Computed properties of BaMgBiCl (P4/nmm)

This crystal was built from BaMgAsCl (Cmme; itself made from BaCoS2 by substitution) by replacing As by Bi.

We optimised the atoms and lattice with plane-wave PBEsol in VASP, keeping the symmetry. For comparison we relaxed it with the machine-learned potential MACE-MPA-0.

Computing times, on virtual CPUs of a shared server
Method | k-points | One run
PBEsol (VASP) | 7×7×4 | 4.1 min on 1 CPU
SCAN (VASP) | 7×7×4 | 6.6 min on 2 CPUs
MACE-MPA-0 | n/a | under 1 s on 1 CPU
One run is the wall time to compute the 8-atom cell from scratch, at fixed geometry with those k-points, plus any analysis of its bands, orbitals and charges, which differs between methods.

A machine-learned potential finds that this structure, once disturbed, distorts and gains at least 146 meV per atom. The density of states is a broadened average over interpolated bands, and can be 20% or more from the value at the Fermi level itself.

Property | Method and value
Formation energy (eV/atom) | PBEsol gives −1.096, MACE-MPA-0 gives −1.156
Volume per atom (Å³) | PBEsol gives 35.41, MACE-MPA-0 gives 37.08
Density of states at E_F (states/eV per atom) | PBEsol gives 0.28
Highest phonon at Γ (cm⁻¹) | MACE-MPA-0 gives 271

It has no band gap in PBEsol.

At 0 K, local-orbital RPBE in the program SIESTA finds it unstable, with imaginary vibration at the zone centre (down to 44i cm⁻¹).

The crystal is tetragonal (P4/nmm). Its primitive cell in extended XYZ format, in Å:
8
Lattice="3.9977 -3.9977 0 3.9977 3.9977 0 0 0 8.8616" pbc="T T T"
Mg 3.998 -1.999 5.517
Mg 3.998 1.999 3.345
Cl 3.998 -1.999 7.937
Cl 3.998 1.999 0.925
Bi 5.997 0 4.431
Bi 1.999 0 4.431
Ba 3.998 -1.999 2.137
Ba 3.998 1.999 6.724